Crystal record: Al2In2AsBi3 (Pmm2)

This crystal was derived from Ga4AsSb3 (Pmm2; itself made from GaSb by substitution) by replacing Ga by Al, then replacing Sb by Bi, then replacing 50% of the Al by In in an ordered pattern.

r2SCAN: meta-GGA DFT (our DFT code), gave the structure
PBEsol: plane-wave DFT (our DFT code), relaxed for itself
SevenNet-l3i5: machine-learned potential, relaxed for itself
HISS: hybrid DFT (our DFT code), relaxed for itself

Computing times, on virtual CPUs of a shared AMD EPYC server
Method | k-points | One run
r2SCAN (our DFT code) | 9×5×6 | 2.8 min on 1 CPU
PBEsol (our DFT code) | 9×5×6 | 1.8 min on 1 CPU
r2SCAN+D3(BJ) (GPAW) | 9×5×6 | not given
HSE06 (our DFT code) | 9×5×6 | 79 s on 8 CPUs
HISS (our DFT code) | 4×2×3 | 1.9 min on 1 CPU
SevenNet-l3i5 | n/a | under 1 s on 1 CPU
One run is the wall time to compute the 8-atom cell from scratch, at fixed geometry with those k-points, plus any analysis of its bands, orbitals and charges, which differs between methods. Semilocal runs correct the energies, forces and stresses of HISS (our DFT code) for a coarse k-mesh, and a single run's time leaves them out.

HISS is a doubly range-separated hybrid on PBE, with exact exchange only at middle range.

The crystal is orthorhombic (Pmm2). Its primitive cell in fractional coordinates:
a, b, c = 4.524, 9.005, 6.393 Å; α, β, γ = 90°, 90°, 90°
In 0 0 0.0337
In 0 0.5 0.9899
Al 0.5 0.7711 0.4878
Al 0.5 0.2289 0.4878
As 0.5 0 0.2668
Bi 0 0.761 0.7322
Bi 0.5 0.5 0.2696
Bi 0 0.239 0.7322

Property | Method and value
Formation energy (eV/atom) | r2SCAN gives −0.125, PBEsol gives 0.010, SevenNet-l3i5 gives −0.027
Volume per atom (Å³) | r2SCAN gives 32.55, PBEsol gives 32.20, SevenNet-l3i5 gives 34.42, HISS gives 31.84
Bulk modulus (GPa) | PBEsol gives 43, SevenNet-l3i5 gives 38
Shear modulus (GPa) | PBEsol gives 20, SevenNet-l3i5 gives 11
Debye temperature from elasticity (K) | PBEsol gives 186, SevenNet-l3i5 gives 141

It has no band gap in r2SCAN. It has none in HSE06 or HISS either.

At 0 K, r2SCAN finds no imaginary vibration at the zone centre. Its r2SCAN energy of mixing from Al4AsBi3 and In4AsBi3 in the Pmm2 structure is +6 meV/atom.